Relaxed structures from a DFT study of Pt on Zr's site in ZrO2 (Pca21)

They can include metastable forms and reference structures, such as a clean host or a free molecule. Learned potentials proposed many of the starting structures, and made any amorphous part.

A periodic cell (O64PtZr31, charge -2), relaxed in HSE06:
96
Lattice="10.5722 0 0 5.2861 -10.1442 0 5.2861 0 -10.1948" pbc="T T T"
Zr 13.369 -6.253 -10.189
Zr 18.673 -6.26 -10.183
Zr 10.717 -3.887 -10.19
Zr 16.02 -3.869 -10.171
Zr 8.075 -1.167 -10.154
Zr 13.393 -1.176 -10.152
O 14.652 -9.986 -8.94
O 19.799 -10.049 -8.861
O 11.985 -5.284 -8.912
O 17.27 -5.267 -8.905
O 9.335 -4.88 -8.921
O 14.633 -4.925 -8.924
O 11.944 -0.217 -8.939
O 6.79 -0.298 -8.797
O 16.568 -7.964 -8.409
O 13.919 -7.296 -8.416
O 8.623 -7.248 -8.365
O 5.991 -2.89 -8.372
O 11.289 -2.899 -8.366
O 13.951 -2.281 -8.407
O 8.677 -2.241 -8.357
O 11.289 -7.97 -7.92
Zr 18.371 -8.996 -7.714
Zr 15.686 -6.282 -7.661
Zr 10.398 -1.195 -7.656
Zr 5.131 -1.107 -7.706
Zr 12.994 -8.978 -7.648
Zr 10.376 -6.29 -7.605
Zr 7.751 -3.901 -7.642
Zr 13.043 -3.91 -7.643
O 14.439 -9.986 -6.393
O 9.164 -9.938 -6.353
O 6.468 -5.253 -6.359
O 14.421 -4.895 -6.372
O 11.814 -0.199 -6.393
O 11.781 -5.268 -6.34
O 9.107 -4.896 -6.343
O 6.5 -0.204 -6.318
O 7.238 -7.945 -5.918
O 15.134 -7.275 -5.88
O 7.218 -2.868 -5.828
O 12.502 -2.88 -5.829
O 4.562 -2.186 -5.837
O 9.866 -2.202 -5.815
O 9.85 -7.214 -5.713
O 12.585 -8.013 -5.635
Zr 16.051 -8.948 -5.154
Zr 10.755 -8.931 -5.116
Zr 8.046 -6.288 -5.062
Zr 13.391 -6.257 -5.081
Zr 5.454 -3.857 -5.106
Zr 10.73 -3.896 -5.089
Zr 8.092 -1.167 -5.11
Zr 13.401 -1.186 -5.116
O 9.364 -9.957 -3.826
O 14.659 -9.933 -3.844
O 6.752 -5.164 -3.816
O 12.021 -5.24 -3.799
O 9.378 -4.877 -3.795
O 14.671 -4.889 -3.826
O 6.716 -0.179 -3.807
O 11.995 -0.133 -3.846
O 6.112 -7.776 -3.53
O 8.657 -7.263 -3.259
O 13.956 -7.25 -3.258
O 11.288 -2.856 -3.286
O 5.994 -2.84 -3.281
O 3.347 -2.189 -3.288
O 8.642 -2.18 -3.297
O 11.27 -7.946 -3.238
Zr 7.776 -8.962 -2.58
Zr 13.03 -8.938 -2.577
Zr 5.134 -6.252 -2.557
Zr 10.395 -1.177 -2.565
Zr 10.404 -6.244 -2.536
Zr 7.768 -3.852 -2.526
Zr 13.048 -3.867 -2.523
Zr 5.119 -1.167 -2.538
O 14.356 -9.989 -1.299
O 9.148 -9.94 -1.281
O 6.494 -5.232 -1.276
O 11.769 -5.247 -1.26
O 3.85 -4.854 -1.279
O 9.126 -4.892 -1.262
O 1.314 -0.366 -1.291
O 6.489 -0.169 -1.28
Pt 5.459 -8.887 -0.901
O 7.207 -7.929 -0.808
O 9.846 -2.215 -0.77
O 12.501 -7.945 -0.736
O 9.838 -7.265 -0.733
O 4.556 -7.136 -0.74
O 1.942 -2.916 -0.691
O 7.198 -2.873 -0.722
O 4.569 -2.19 -0.731
Zr 10.724 -8.963 -0.015

A periodic cell (O64PtZr31, charge -3, atomic moments summing to 0.9 μB), relaxed in HSE06:
96
Lattice="10.5722 0 0 5.2861 -10.1442 0 5.2861 0 -10.1948" pbc="T T T"
Zr 13.319 -6.271 -10.152
Zr 16.019 -3.904 -10.172
Zr 10.703 -3.844 -10.18
Zr 13.398 -1.154 -10.19
Pt 11.17 -8.005 -9.734
O 11.938 -0.208 -8.957
O 14.623 -9.978 -8.939
O 19.807 -10.027 -8.882
O 17.29 -5.275 -8.908
O 12.019 -5.194 -8.866
O 9.358 -4.9 -8.925
O 14.654 -4.934 -8.904
O 6.784 -0.314 -8.793
O 16.553 -7.977 -8.381
O 5.998 -2.906 -8.36
O 11.31 -2.87 -8.368
O 8.682 -2.258 -8.394
O 13.965 -2.265 -8.394
O 13.877 -7.296 -8.349
O 8.615 -7.244 -8.342
Zr 18.367 -9.008 -7.713
O 11.158 -8.159 -7.731
Zr 7.757 -3.896 -7.653
Zr 10.395 -1.207 -7.684
Zr 5.13 -1.121 -7.708
Zr 13.052 -9.034 -7.595
Zr 10.391 -6.254 -7.59
Zr 15.699 -6.287 -7.649
Zr 13.079 -3.888 -7.619
O 9.178 -9.961 -6.362
O 14.453 -10.022 -6.391
O 6.483 -5.28 -6.357
O 9.138 -4.915 -6.37
O 14.438 -4.911 -6.357
O 11.827 -0.227 -6.433
O 11.795 -5.281 -6.325
O 6.528 -0.261 -6.293
O 7.253 -7.977 -5.88
O 15.15 -7.3 -5.878
O 4.579 -2.225 -5.852
O 7.244 -2.916 -5.822
O 12.516 -2.901 -5.805
O 9.88 -2.229 -5.845
O 12.607 -8.038 -5.652
O 9.882 -7.213 -5.712
Zr 16.049 -8.998 -5.176
Zr 10.776 -8.949 -5.116
Zr 8.09 -6.301 -5.076
Zr 13.412 -6.275 -5.06
Zr 5.464 -3.893 -5.093
Zr 10.745 -3.894 -5.055
Zr 8.112 -1.218 -5.071
Zr 13.421 -1.205 -5.123
O 14.687 -9.975 -3.866
O 12.006 -0.19 -3.91
O 9.387 -9.995 -3.843
O 12.037 -5.255 -3.792
O 6.773 -5.231 -3.798
O 9.39 -4.915 -3.804
O 14.7 -4.925 -3.814
O 6.747 -0.186 -3.789
O 6.014 -7.934 -3.476
O 8.669 -7.31 -3.315
O 13.949 -7.27 -3.283
O 11.284 -2.876 -3.26
O 6.005 -2.846 -3.306
O 3.362 -2.215 -3.296
O 8.664 -2.244 -3.32
O 11.273 -7.959 -3.245
Zr 7.72 -9.015 -2.609
Zr 13.076 -8.962 -2.538
Zr 5.184 -6.329 -2.529
Zr 10.378 -6.289 -2.528
Zr 7.766 -3.871 -2.518
Zr 13.049 -3.882 -2.521
Zr 5.133 -1.17 -2.547
Zr 10.42 -1.141 -2.487
O 1.367 -0.306 -1.384
O 8.997 -0.002 -1.407
O 9.138 -9.896 -1.281
O 11.762 -5.275 -1.257
O 6.429 -5.151 -1.251
O 3.83 -4.857 -1.263
O 9.099 -4.899 -1.258
O 6.438 -0.153 -1.275
O 7.12 -7.667 -1.166
O 4.468 -7.268 -0.884
O 12.474 -7.952 -0.719
O 9.811 -7.262 -0.694
O 1.934 -2.92 -0.692
O 7.186 -2.83 -0.747
O 4.547 -2.166 -0.748
O 9.871 -2.237 -0.725
Zr 10.709 -8.965 -0.018
Zr 13.407 -6.271 -0.011
Zr 2.746 -1.138 -0.029

A periodic cell (O64PtZr31, charge -4), relaxed in HSE06:
96
Lattice="10.5722 0 0 5.2861 -10.1442 0 5.2861 0 -10.1948" pbc="T T T"
Zr 16.02 -3.91 -10.173
Zr 10.697 -3.83 -10.171
Zr 13.4 -1.15 -10.188
Zr 13.329 -6.29 -10.097
Pt 11.458 -8.029 -9.705
O 14.601 -9.98 -8.956
O 11.928 -0.208 -8.962
O 19.791 -10.044 -8.88
O 17.284 -5.28 -8.903
O 12.017 -5.169 -8.862
O 9.366 -4.916 -8.925
O 14.651 -4.921 -8.908
O 6.764 -0.437 -8.767
O 16.555 -7.986 -8.373
O 11.312 -2.857 -8.354
O 8.694 -2.282 -8.408
O 13.96 -2.268 -8.388
O 8.616 -7.244 -8.348
O 5.976 -2.947 -8.337
O 13.928 -7.229 -8.236
Zr 12.98 -8.994 -7.655
Zr 18.376 -9.01 -7.72
O 11.063 -8.215 -7.74
Zr 7.753 -3.902 -7.655
Zr 10.378 -1.193 -7.689
Zr 5.124 -1.135 -7.699
Zr 10.401 -6.283 -7.61
Zr 15.716 -6.279 -7.641
Zr 13.079 -3.889 -7.614
O 9.17 -9.968 -6.36
O 14.447 -10.006 -6.414
O 9.149 -4.912 -6.375
O 11.829 -0.232 -6.44
O 6.505 -5.279 -6.339
O 11.797 -5.284 -6.334
O 14.457 -4.892 -6.349
O 6.525 -0.249 -6.287
O 7.264 -7.981 -5.885
O 15.183 -7.275 -5.843
O 7.245 -2.905 -5.826
O 12.518 -2.906 -5.795
O 4.58 -2.228 -5.833
O 9.881 -2.223 -5.845
O 12.592 -8.013 -5.681
O 9.886 -7.204 -5.717
Zr 16.042 -8.999 -5.194
Zr 10.778 -8.941 -5.123
Zr 8.095 -6.297 -5.08
Zr 13.431 -6.274 -5.07
Zr 5.469 -3.902 -5.074
Zr 10.746 -3.9 -5.066
Zr 8.113 -1.199 -5.084
Zr 13.421 -1.204 -5.122
O 9.388 -9.995 -3.852
O 14.688 -9.981 -3.877
O 12.002 -0.196 -3.917
O 12.039 -5.256 -3.799
O 6.794 -5.223 -3.791
O 9.398 -4.918 -3.808
O 14.708 -4.93 -3.796
O 6.752 -0.173 -3.791
O 6.006 -7.946 -3.496
O 8.68 -7.315 -3.33
O 13.946 -7.286 -3.312
O 11.283 -2.883 -3.263
O 6.003 -2.837 -3.302
O 3.357 -2.212 -3.288
O 8.659 -2.245 -3.325
O 11.27 -7.956 -3.245
Zr 7.707 -9.003 -2.619
Zr 5.129 -1.164 -2.551
Zr 13.073 -8.946 -2.527
Zr 5.19 -6.377 -2.455
Zr 10.375 -6.284 -2.526
Zr 7.765 -3.871 -2.505
Zr 13.056 -3.893 -2.526
Zr 10.417 -1.149 -2.498
O 1.361 -0.303 -1.397
O 8.989 -0.01 -1.422
O 9.134 -9.885 -1.297
O 7.079 -7.594 -1.256
O 11.765 -5.278 -1.263
O 9.111 -4.896 -1.269
O 6.432 -0.159 -1.276
O 6.417 -5.121 -1.24
O 3.828 -4.826 -1.246
O 4.38 -7.27 -0.892
O 12.435 -7.956 -0.722
O 9.794 -7.264 -0.677
O 1.927 -2.916 -0.695
O 7.186 -2.822 -0.74
O 9.869 -2.241 -0.726
O 4.546 -2.148 -0.748
Zr 10.701 -8.972 -0.018
Zr 13.422 -6.284 -0.017
Zr 2.733 -1.129 -0.036

A periodic cell (O64PtZr31, charge +2, atomic moments summing to 1.7 μB), relaxed in DD-RSH-CAM:
96
Lattice="10.5722 0 0 5.2861 -10.1442 0 5.2861 0 -10.1948" pbc="T T T"
Zr 16.036 -8.935 -10.162
Zr 13.412 -6.208 -10.164
Zr 10.746 -3.902 -10.191
Zr 8.161 -1.25 -10.164
Zr 18.562 -6.241 -10.105
Pt 11.072 -8.95 -9.98
O 20.159 -9.992 -9.062
O 14.773 -9.991 -8.892
O 11.981 -5.266 -8.862
O 17.284 -5.208 -8.874
O 14.647 -4.897 -8.893
O 9.328 -4.831 -8.89
O 6.865 -0.054 -8.917
O 12.126 -0.103 -8.893
O 6.049 -2.8 -8.45
O 11.33 -2.842 -8.455
O 11.205 -7.885 -8.364
O 16.613 -7.854 -8.422
O 13.882 -7.286 -8.388
O 8.706 -7.247 -8.378
O 8.677 -2.176 -8.382
O 13.97 -2.191 -8.393
Zr 18.351 -8.885 -7.612
Zr 15.684 -6.233 -7.594
Zr 7.737 -3.828 -7.618
Zr 13.048 -3.845 -7.608
Zr 5.13 -1.192 -7.639
Zr 10.484 -1.203 -7.614
Zr 13.209 -8.96 -7.507
Zr 10.321 -6.06 -7.539
O 9.137 -9.959 -6.426
O 6.509 -0.131 -6.403
O 14.46 -9.994 -6.347
O 6.442 -5.209 -6.339
O 11.734 -5.176 -6.3
O 9.079 -4.88 -6.334
O 14.372 -4.906 -6.339
O 11.785 -0.134 -6.341
O 7.191 -7.901 -5.859
O 9.829 -7.272 -5.863
O 15.095 -7.311 -5.873
O 7.165 -2.827 -5.874
O 12.462 -2.8 -5.882
O 4.54 -2.196 -5.873
O 9.843 -2.215 -5.875
O 12.485 -7.91 -5.849
Zr 10.732 -8.944 -5.098
Zr 16.03 -8.95 -5.066
Zr 5.43 -3.839 -5.075
Zr 8.093 -1.202 -5.085
Zr 13.376 -1.163 -5.098
Zr 8.083 -6.262 -5.045
Zr 13.361 -6.249 -5.044
Zr 10.732 -3.812 -4.998
O 14.65 -9.972 -3.857
O 9.361 -9.964 -3.844
O 6.725 -5.23 -3.792
O 12.044 -5.221 -3.764
O 9.387 -4.926 -3.799
O 14.676 -4.898 -3.807
O 6.709 -0.179 -3.839
O 12.017 -0.17 -3.775
O 8.681 -2.264 -3.383
O 6.046 -7.902 -3.332
O 11.291 -7.909 -3.338
O 8.643 -7.285 -3.27
O 13.988 -7.293 -3.271
O 6.023 -2.852 -3.306
O 11.322 -2.852 -3.261
O 3.376 -2.232 -3.347
Zr 13.02 -8.973 -2.567
Zr 5.159 -6.232 -2.616
Zr 5.102 -1.182 -2.56
Zr 7.754 -8.962 -2.537
Zr 10.415 -6.265 -2.524
Zr 7.775 -3.864 -2.537
Zr 13.067 -3.875 -2.504
Zr 10.345 -1.154 -2.517
O 8.9 -0.025 -1.431
O 9.043 -10.041 -1.278
O 9.117 -4.902 -1.257
O 6.365 -0.14 -1.253
O 6.47 -5.3 -1.229
O 11.745 -5.224 -1.225
O 3.844 -5.084 -1.234
O 1.03 -0.04 -1.241
O 12.555 -7.911 -0.764
O 7.182 -2.872 -0.779
O 1.914 -2.843 -0.755
O 4.523 -2.299 -0.81
O 9.817 -2.253 -0.792
O 7.262 -7.956 -0.668
O 4.692 -7.569 -0.701
O 9.844 -7.287 -0.742
Zr 10.71 -3.859 -0.002
Zr 8.085 -1.191 -0.009

A periodic cell (O64PtZr31, charge +1, atomic moments summing to 0.9 μB), relaxed in DD-RSH-CAM:
96
Lattice="10.5722 0 0 5.2861 -10.1442 0 5.2861 0 -10.1948" pbc="T T T"
Zr 16.026 -8.931 -10.166
Zr 10.747 -3.9 -10.177
Zr 16.004 -3.853 -10.185
Zr 8.144 -1.238 -10.177
Zr 13.41 -6.211 -10.148
Zr 18.577 -6.245 -10.105
Pt 11.058 -8.933 -9.95
O 20.105 -9.959 -9.037
O 14.736 -9.985 -8.921
O 12.023 -5.231 -8.878
O 17.302 -5.205 -8.881
O 9.375 -4.881 -8.892
O 14.67 -4.888 -8.893
O 6.822 -0.095 -8.926
O 12.098 -0.115 -8.908
O 16.617 -7.874 -8.418
O 13.959 -7.264 -8.372
O 8.664 -7.236 -8.37
O 6.049 -2.806 -8.431
O 11.329 -2.831 -8.443
O 8.68 -2.192 -8.404
O 13.965 -2.184 -8.387
O 11.264 -7.926 -8.243
Zr 5.129 -1.173 -7.655
Zr 13.125 -8.908 -7.566
Zr 18.37 -8.906 -7.638
Zr 10.387 -6.197 -7.57
Zr 15.701 -6.239 -7.598
Zr 7.77 -3.851 -7.61
Zr 13.056 -3.849 -7.609
Zr 10.459 -1.18 -7.632
O 9.134 -9.964 -6.413
O 14.441 -9.969 -6.382
O 6.507 -0.152 -6.392
O 11.783 -0.146 -6.359
O 6.467 -5.208 -6.342
O 11.754 -5.205 -6.318
O 9.101 -4.897 -6.337
O 14.393 -4.895 -6.343
O 7.202 -7.912 -5.866
O 7.185 -2.838 -5.863
O 12.471 -2.826 -5.86
O 4.551 -2.191 -5.867
O 9.842 -2.212 -5.887
O 12.508 -7.924 -5.808
O 9.833 -7.264 -5.807
O 15.125 -7.28 -5.838
Zr 10.732 -8.952 -5.105
Zr 16.03 -8.949 -5.086
Zr 8.087 -6.266 -5.057
Zr 13.375 -6.24 -5.052
Zr 5.437 -3.839 -5.086
Zr 8.096 -1.176 -5.108
Zr 13.375 -1.167 -5.098
Zr 10.727 -3.84 -5.036
O 14.652 -9.968 -3.872
O 9.36 -9.964 -3.843
O 6.72 -5.227 -3.795
O 12.036 -5.227 -3.777
O 9.379 -4.917 -3.798
O 14.671 -4.892 -3.807
O 6.708 -0.177 -3.84
O 12.015 -0.166 -3.797
O 8.663 -2.252 -3.383
O 6.031 -7.902 -3.328
O 11.276 -7.919 -3.317
O 13.976 -7.28 -3.252
O 6.009 -2.854 -3.3
O 11.302 -2.857 -3.274
O 3.363 -2.223 -3.334
O 8.626 -7.275 -3.249
Zr 13.014 -8.967 -2.57
Zr 5.159 -6.226 -2.615
Zr 5.095 -1.181 -2.559
Zr 7.73 -8.961 -2.531
Zr 10.402 -6.262 -2.529
Zr 7.771 -3.859 -2.542
Zr 13.048 -3.874 -2.519
Zr 10.347 -1.153 -2.526
O 8.887 -0.032 -1.443
O 9.036 -10.033 -1.287
O 9.108 -4.897 -1.251
O 6.354 -0.132 -1.261
O 1.017 -0.027 -1.27
O 6.462 -5.292 -1.232
O 11.741 -5.222 -1.232
O 3.836 -5.068 -1.241
O 12.554 -7.916 -0.757
O 7.186 -2.865 -0.779
O 1.912 -2.842 -0.766
O 4.529 -2.283 -0.796
O 9.825 -2.24 -0.776
O 4.698 -7.55 -0.67
O 9.85 -7.277 -0.741
O 7.269 -7.96 -0.636
Zr 8.081 -1.189 -0.011

A periodic cell (O64PtZr31), relaxed in DD-RSH-CAM:
96
Lattice="10.5722 0 0 5.2861 -10.1442 0 5.2861 0 -10.1948" pbc="T T T"
Zr 16.009 -8.937 -10.174
Zr 18.7 -6.325 -10.151
Zr 13.398 -6.209 -10.16
Zr 10.744 -3.897 -10.184
Zr 8.118 -1.23 -10.185
Pt 11.009 -8.887 -9.968
O 20.072 -9.954 -9.033
O 14.705 -9.991 -8.926
O 12.031 -5.226 -8.881
O 17.328 -5.239 -8.906
O 9.391 -4.885 -8.881
O 14.675 -4.894 -8.896
O 6.785 -0.095 -8.946
O 12.073 -0.138 -8.917
O 16.59 -7.92 -8.389
O 13.945 -7.266 -8.38
O 6.045 -2.827 -8.433
O 11.325 -2.84 -8.427
O 8.664 -2.203 -8.412
O 13.959 -2.185 -8.371
O 11.256 -7.913 -8.255
O 8.649 -7.245 -8.342
Zr 5.126 -1.182 -7.665
Zr 13.111 -8.919 -7.588
Zr 18.359 -8.93 -7.646
Zr 15.712 -6.251 -7.619
Zr 10.389 -6.199 -7.576
Zr 7.764 -3.88 -7.629
Zr 13.059 -3.86 -7.608
Zr 10.438 -1.187 -7.644
O 9.135 -9.977 -6.417
O 14.429 -9.982 -6.39
O 6.5 -0.162 -6.401
O 11.78 -0.164 -6.372
O 6.467 -5.229 -6.349
O 11.757 -5.208 -6.331
O 9.098 -4.905 -6.334
O 14.404 -4.901 -6.338
O 7.213 -7.935 -5.853
O 15.128 -7.294 -5.856
O 7.19 -2.856 -5.864
O 4.563 -2.206 -5.856
O 9.849 -2.219 -5.893
O 12.506 -7.933 -5.82
O 9.845 -7.271 -5.798
O 12.481 -2.846 -5.848
Zr 10.738 -8.958 -5.102
Zr 16.028 -8.961 -5.099
Zr 8.081 -6.273 -5.053
Zr 13.393 -6.255 -5.05
Zr 5.442 -3.873 -5.065
Zr 8.094 -1.196 -5.108
Zr 13.386 -1.184 -5.103
Zr 10.726 -3.855 -5.041
O 14.665 -9.983 -3.875
O 9.364 -9.976 -3.848
O 6.741 -5.229 -3.797
O 12.035 -5.238 -3.801
O 9.391 -4.933 -3.799
O 14.68 -4.927 -3.782
O 6.72 -0.18 -3.837
O 12.021 -0.179 -3.817
O 8.666 -2.268 -3.389
O 6.022 -7.923 -3.336
O 11.271 -7.937 -3.311
O 13.946 -7.292 -3.272
O 6.011 -2.858 -3.295
O 11.3 -2.868 -3.283
O 3.366 -2.231 -3.33
O 8.623 -7.285 -3.247
Zr 5.099 -1.19 -2.558
Zr 7.716 -8.97 -2.541
Zr 13.024 -8.972 -2.547
Zr 5.132 -6.321 -2.486
Zr 10.41 -6.275 -2.528
Zr 7.77 -3.882 -2.544
Zr 13.056 -3.899 -2.532
Zr 10.353 -1.171 -2.522
O 8.874 -0.077 -1.453
O 9.028 -10.026 -1.291
O 11.764 -5.237 -1.265
O 9.127 -4.903 -1.256
O 6.346 -0.139 -1.266
O 1.009 -0.018 -1.292
O 6.495 -5.254 -1.242
O 3.844 -4.982 -1.232
O 7.185 -2.864 -0.775
O 1.911 -2.84 -0.782
O 4.539 -2.252 -0.772
O 9.836 -2.259 -0.758
O 7.239 -7.942 -0.66
O 12.49 -7.939 -0.745
O 4.635 -7.395 -0.688
O 9.833 -7.28 -0.735
Zr 10.747 -3.889 -0.002
Zr 8.077 -1.205 -0.008

A periodic cell (O64PtZr31, charge -1, atomic moments summing to 1 μB), relaxed in DD-RSH-CAM:
96
Lattice="10.5722 0 0 5.2861 -10.1442 0 5.2861 0 -10.1948" pbc="T T T"
Zr 18.676 -6.291 -10.159
Zr 13.374 -6.246 -10.174
Zr 10.726 -3.884 -10.186
Zr 16.034 -3.893 -10.181
Pt 10.866 -8.794 -9.956
O 19.951 -9.889 -8.998
O 12.018 -0.159 -8.955
O 6.7 -0.081 -8.977
O 14.652 -9.982 -8.946
O 12.004 -5.245 -8.887
O 17.294 -5.238 -8.892
O 9.358 -4.865 -8.9
O 14.65 -4.895 -8.896
O 16.572 -7.932 -8.388
O 13.926 -7.272 -8.382
O 11.303 -2.858 -8.409
O 6.011 -2.837 -8.39
O 8.627 -2.183 -8.383
O 13.942 -2.171 -8.378
O 8.635 -7.228 -8.328
O 11.295 -7.925 -7.97
Zr 18.343 -8.944 -7.68
Zr 10.405 -1.185 -7.67
Zr 5.12 -1.14 -7.693
Zr 13.078 -8.938 -7.607
Zr 15.7 -6.253 -7.622
Zr 10.373 -6.199 -7.57
Zr 7.756 -3.867 -7.633
Zr 13.053 -3.869 -7.623
O 9.15 -9.962 -6.419
O 14.441 -9.979 -6.395
O 6.518 -0.188 -6.395
O 11.787 -0.164 -6.424
O 6.466 -5.231 -6.348
O 11.767 -5.218 -6.326
O 9.106 -4.901 -6.339
O 14.405 -4.899 -6.349
O 7.225 -7.938 -5.852
O 4.58 -2.2 -5.868
O 9.867 -2.213 -5.876
O 15.15 -7.277 -5.846
O 7.213 -2.872 -5.829
O 12.497 -2.852 -5.846
O 12.573 -7.98 -5.709
O 9.856 -7.239 -5.737
Zr 16.041 -8.969 -5.122
Zr 10.765 -8.941 -5.12
Zr 5.449 -3.87 -5.075
Zr 8.111 -1.195 -5.105
Zr 13.405 -1.179 -5.127
Zr 8.086 -6.278 -5.048
Zr 13.406 -6.255 -5.043
Zr 10.739 -3.86 -5.044
O 9.379 -9.982 -3.859
O 14.676 -9.979 -3.873
O 12.025 -0.146 -3.903
O 6.748 -5.234 -3.792
O 12.043 -5.235 -3.792
O 9.395 -4.922 -3.796
O 14.691 -4.924 -3.791
O 6.733 -0.18 -3.839
O 8.671 -2.261 -3.366
O 6.011 -7.944 -3.311
O 11.272 -7.949 -3.272
O 6.014 -2.86 -3.291
O 11.308 -2.872 -3.271
O 3.371 -2.221 -3.33
O 8.623 -7.278 -3.231
O 13.951 -7.28 -3.245
Zr 13.048 -8.977 -2.554
Zr 5.123 -1.175 -2.57
Zr 7.73 -9.006 -2.543
Zr 5.134 -6.308 -2.489
Zr 10.401 -6.283 -2.525
Zr 7.774 -3.878 -2.54
Zr 13.062 -3.883 -2.516
Zr 10.411 -1.167 -2.52
O 1.376 -0.372 -1.412
O 8.981 -0.02 -1.432
O 9.158 -9.952 -1.293
O 11.762 -5.257 -1.256
O 3.843 -4.942 -1.25
O 9.118 -4.905 -1.252
O 6.434 -0.163 -1.289
O 6.486 -5.242 -1.241
O 7.197 -2.863 -0.758
O 4.541 -2.222 -0.78
O 12.491 -7.951 -0.732
O 7.165 -7.948 -0.7
O 4.566 -7.294 -0.673
O 9.829 -7.27 -0.715
O 1.95 -2.929 -0.699
O 9.862 -2.238 -0.737
Zr 10.727 -8.96 -0.009
Zr 2.801 -1.175 -0.049
Zr 8.089 -1.182 -0.027

A periodic cell (O64PtZr31, charge -2), relaxed in DD-RSH-CAM:
96
Lattice="10.5722 0 0 5.2861 -10.1442 0 5.2861 0 -10.1948" pbc="T T T"
Zr 13.368 -6.256 -10.184
Zr 18.674 -6.264 -10.172
Zr 10.716 -3.881 -10.179
Zr 16.018 -3.864 -10.158
Zr 8.071 -1.167 -10.15
Zr 13.391 -1.18 -10.144
O 14.66 -9.993 -8.948
O 12.005 -5.262 -8.91
O 17.288 -5.248 -8.897
O 9.353 -4.894 -8.917
O 14.653 -4.938 -8.922
O 11.953 -0.2 -8.944
O 19.8 -10.074 -8.843
O 6.798 -0.296 -8.785
O 16.578 -7.947 -8.428
O 8.634 -7.265 -8.373
O 13.93 -7.307 -8.439
O 5.997 -2.879 -8.375
O 11.296 -2.883 -8.373
O 13.962 -2.304 -8.427
O 8.679 -2.247 -8.364
O 11.318 -7.94 -7.958
Zr 18.37 -8.996 -7.702
Zr 15.691 -6.284 -7.655
Zr 10.393 -1.196 -7.656
Zr 5.134 -1.116 -7.686
Zr 12.993 -8.969 -7.642
Zr 10.373 -6.291 -7.599
Zr 7.755 -3.894 -7.632
Zr 13.043 -3.905 -7.635
O 14.422 -9.994 -6.398
O 6.452 -5.239 -6.356
O 14.404 -4.909 -6.374
O 11.795 -0.184 -6.404
O 9.15 -9.955 -6.34
O 11.76 -5.255 -6.333
O 9.094 -4.906 -6.335
O 6.484 -0.179 -6.311
O 7.226 -7.931 -5.928
O 15.121 -7.29 -5.901
O 7.209 -2.857 -5.833
O 12.5 -2.867 -5.833
O 4.557 -2.2 -5.84
O 9.859 -2.208 -5.822
O 9.839 -7.238 -5.743
O 12.566 -7.992 -5.646
Zr 10.749 -8.932 -5.098
Zr 16.051 -8.944 -5.148
Zr 8.052 -6.29 -5.063
Zr 13.392 -6.257 -5.07
Zr 5.457 -3.858 -5.092
Zr 10.729 -3.888 -5.08
Zr 8.09 -1.167 -5.104
Zr 13.401 -1.189 -5.103
O 14.675 -9.957 -3.851
O 12.012 -0.126 -3.854
O 9.38 -9.972 -3.813
O 6.772 -5.162 -3.814
O 12.038 -5.23 -3.789
O 9.398 -4.893 -3.79
O 14.69 -4.907 -3.825
O 6.734 -0.166 -3.8
O 6.108 -7.777 -3.538
O 8.67 -7.277 -3.281
O 13.964 -7.268 -3.272
O 11.291 -2.851 -3.289
O 5.997 -2.84 -3.281
O 3.353 -2.2 -3.288
O 8.649 -2.197 -3.308
O 11.277 -7.936 -3.243
Zr 7.783 -8.961 -2.582
Zr 13.029 -8.936 -2.564
Zr 5.137 -6.258 -2.553
Zr 10.392 -1.186 -2.559
Zr 10.405 -6.246 -2.525
Zr 7.767 -3.852 -2.517
Zr 13.049 -3.864 -2.507
Zr 5.122 -1.175 -2.524
O 9.133 -9.951 -1.282
O 14.348 -9.997 -1.298
O 6.477 -5.217 -1.272
O 3.833 -4.864 -1.276
O 9.108 -4.904 -1.256
O 1.305 -0.354 -1.301
O 6.476 -0.157 -1.279
O 11.751 -5.233 -1.248
Pt 5.464 -8.88 -0.893
O 7.208 -7.909 -0.841
O 4.54 -7.142 -0.76
O 9.837 -2.222 -0.78
O 12.498 -7.934 -0.743
O 9.834 -7.273 -0.743
O 1.928 -2.897 -0.697
O 7.189 -2.861 -0.727
O 4.561 -2.198 -0.733
Zr 10.724 -8.961 -0.01
